Computed properties of W2MoPtTe8 (Pm)

W2MoPtTe8 was modelled from WMoTe4 (P21/m; itself made from MoTe2 by substitution) by replacing 50% of the Mo by Pt in an ordered pattern.

Method
We optimised the atoms and lattice with plane-wave r2SCAN+D3(BJ) in VASP, keeping the symmetry. We then ran LDA (Quantum ESPRESSO) and all-electron PBE (FLEUR) on the result. For comparison we relaxed it with PBE+D3(BJ) (GPAW).

Computing times, on virtual CPUs of a shared server
Method | k-points | One run
r2SCAN+D3(BJ) (VASP) | 5×9×2 | not given
r2SCAN+D3(BJ) (GPAW) | 5×9×2 | 3.4 min on 8 CPUs
PBE+D3(BJ) (GPAW) | 5×9×2 | 2.6 min on 4 CPUs
LDA (Quantum ESPRESSO) | 5×9×2 | not given
PBE (FLEUR) | 5×9×2 | not given
r2SCAN (GPAW) | 5×9×2 | 3.6 min on 8 CPUs
One run is the wall time to compute the 12-atom cell from scratch, at fixed geometry with those k-points, plus any analysis of its bands, orbitals and charges, which differs between methods.

A machine-learned potential finds that this structure, once disturbed, distorts and gains at least 11 meV per atom. The density of states is a broadened average over interpolated bands, and can be 20% or more from the value at the Fermi level itself.

Properties
Method | Formation energy (eV/atom) | Volume per atom (Å³) | Density of states within 0.4 eV of E_F (states/eV per atom)
r2SCAN+D3(BJ) | −0.137 | 25.88 | 0.43
PBE+D3(BJ) | −0.118 | 24.26 | 0.49
LDA | n/a | n/a | 0.49
PBE | n/a | n/a | 0.48

It has no band gap in r2SCAN+D3(BJ), and the states at the Fermi level are mainly Te p and Mo d.

Structure
The crystal is monoclinic (Pm). Its primitive cell in POSCAR format:
W2MoPtTe8
1.0
0 -0.5424 6.2777
3.6047 0 0
0 13.7381 -0.1838
Pt Mo Te W
1 1 8 2
Direct
0.2829 0.75 0.5018
0.6751 0.25 0.4975
0.5672 0.75 0.3557
0.4354 0.25 0.6414
0.611 0.25 0.1057
0.4117 0.75 0.8966
0.1242 0.75 0.1508
0.8966 0.25 0.8516
0.044 0.25 0.3942
0.9295 0.75 0.6021
0.1911 0.25 0.0093
0.8314 0.75 0.9934